Computed properties of LaSr2Ca3 (P4/mmm)

This crystal was derived from BaSr2Ca3 (P4/mmm) by replacing Ba by La.

The geometry is from PBEsol (our DFT code, 420 eV cutoff) under symmetry constraints. Single-point runs followed with the hybrid HSE06 (our DFT code). Values from the machine-learned potential PET-MAD-S 1.6 and PBEsol+D3(BJ) (GPAW) follow a separate relaxation.

Computing times, on virtual CPUs of a shared AMD EPYC server
Method | k-points | One run
PBEsol (our DFT code) | 8×8×3 | 40 s on 1 CPU
PBEsol+D3(BJ) (GPAW) | 8×8×3 | not given
MS-PBEl (VASP) | 8×8×3 | not given
HSE06 (our DFT code) | 7×7×3 | 39 s on 4 CPUs
PET-MAD-S 1.6 | n/a | under 1 s on 1 CPU
One run is the wall time to compute the 6-atom cell from scratch, at fixed geometry with those k-points, plus any analysis of its bands, orbitals and charges, which differs between methods.

The cell's proportions changed by 41% as it relaxed. HSE06 tends to make a metal's bands too wide and its moments too large, so a GGA is often nearer to measurement. The density of states is a broadened average over interpolated bands, and can be 20% or more from the value at the Fermi level itself.

The crystal is tetragonal, P4/mmm (No. 123), with a = 3.962 Å, c = 16.364 Å. Its sites are Ca 1d (1/2, 1/2, 1/2), 2h (1/2, 1/2, 0.1500); Sr 2g (0, 0, 0.3243); La 1a (0, 0, 0).

Property | PBEsol | HSE06 | PET-MAD-S 1.6 | PBEsol+D3(BJ)
Formation energy (eV/atom) | 0.059 | n/a | 0.047 | 0.071
Volume per atom (Å³) | 42.81 | n/a | 45.54 | 40.34
Bulk modulus (GPa) | 17 | n/a | 14 | n/a
Density of states at E_F (states/eV per atom) | 1.44 | 1.11 | n/a | 1.36
Shear modulus (GPa) | 7 | n/a | 7 | n/a
Debye temperature from elasticity (K) | 151 | n/a | 150 | n/a
Highest phonon at Γ (cm⁻¹) | 147 | n/a | 147 | n/a

It has no band gap in PBEsol. It has none in HSE06 either. r2SCAN in the program VASP has no result, as it relaxes the crystal to another structure.

At 0 K, PBEsol finds no imaginary vibration in a supercell of 108 atoms. In PBEsol it is unstable against its elements.